Relaxed structures: Sr3SnTi2O9

Biaxial strain was applied to Sr3SnTi2O9 in the (001) plane. Positive strain is tensile. The atoms and the rest of the lattice relaxed, so that the only stress is the imposed one.

Sr3SnTi2O9 (Cmmm), +0.8% biaxial strain in the (001) plane, relaxed in PBEsol (VASP):
{"group": "Cmmm", "cell": {"a": 5.628, "b": 16.897, "c": 3.944}, "sites": [["O", "2a", 0, 0, 0], ["O", "4f", 0.25, 0.25, 0.5], ["O", "4i", 0, 0.3291, 0], ["O", "8q", 0.242, 0.4138, 0.5], ["Sn", "2d", 0, 0, 0.5], ["Sr", "2b", 0, 0.5, 0], ["Sr", "4i", 0, 0.1716, 0], ["Ti", "4j", 0, 0.3321, 0.5]]}

Sr3SnTi2O9 (Cmmm), +1.6% biaxial strain in the (001) plane, relaxed in PBEsol (VASP):
{"group": "Cmmm", "cell": {"a": 5.673, "b": 17.031, "c": 3.926}, "sites": [["O", "2a", 0, 0, 0], ["O", "4f", 0.25, 0.25, 0.5], ["O", "4i", 0, 0.329, 0], ["O", "8q", 0.2418, 0.4139, 0.5], ["Sn", "2d", 0, 0, 0.5], ["Sr", "2b", 0, 0.5, 0], ["Sr", "4i", 0, 0.172, 0], ["Ti", "4j", 0, 0.3323, 0.5]]}

Sr3SnTi2O9 (Cmmm), +2.4% biaxial strain in the (001) plane, relaxed in PBEsol (VASP):
{"group": "Cmmm", "cell": {"a": 5.718, "b": 17.165, "c": 3.91}, "sites": [["O", "2a", 0, 0, 0], ["O", "4f", 0.25, 0.25, 0.5], ["O", "4i", 0, 0.3289, 0], ["O", "8q", 0.2415, 0.4139, 0.5], ["Sn", "2d", 0, 0, 0.5], ["Sr", "2b", 0, 0.5, 0], ["Sr", "4i", 0, 0.1726, 0], ["Ti", "4j", 0, 0.3325, 0.5]]}

Sr3SnTi2O9 (Cmmm), +2.4% biaxial strain in the (001) plane, other dimensions held, relaxed in PBEsol (VASP):
{"group": "Cmmm", "cell": {"a": 5.718, "b": 17.165, "c": 3.962}, "sites": [["O", "2a", 0, 0, 0], ["O", "4f", 0.25, 0.25, 0.5], ["O", "4i", 0, 0.3289, 0], ["O", "8q", 0.2415, 0.4139, 0.5], ["Sn", "2d", 0, 0, 0.5], ["Sr", "2b", 0, 0.5, 0], ["Sr", "4i", 0, 0.1727, 0], ["Ti", "4j", 0, 0.3324, 0.5]]}
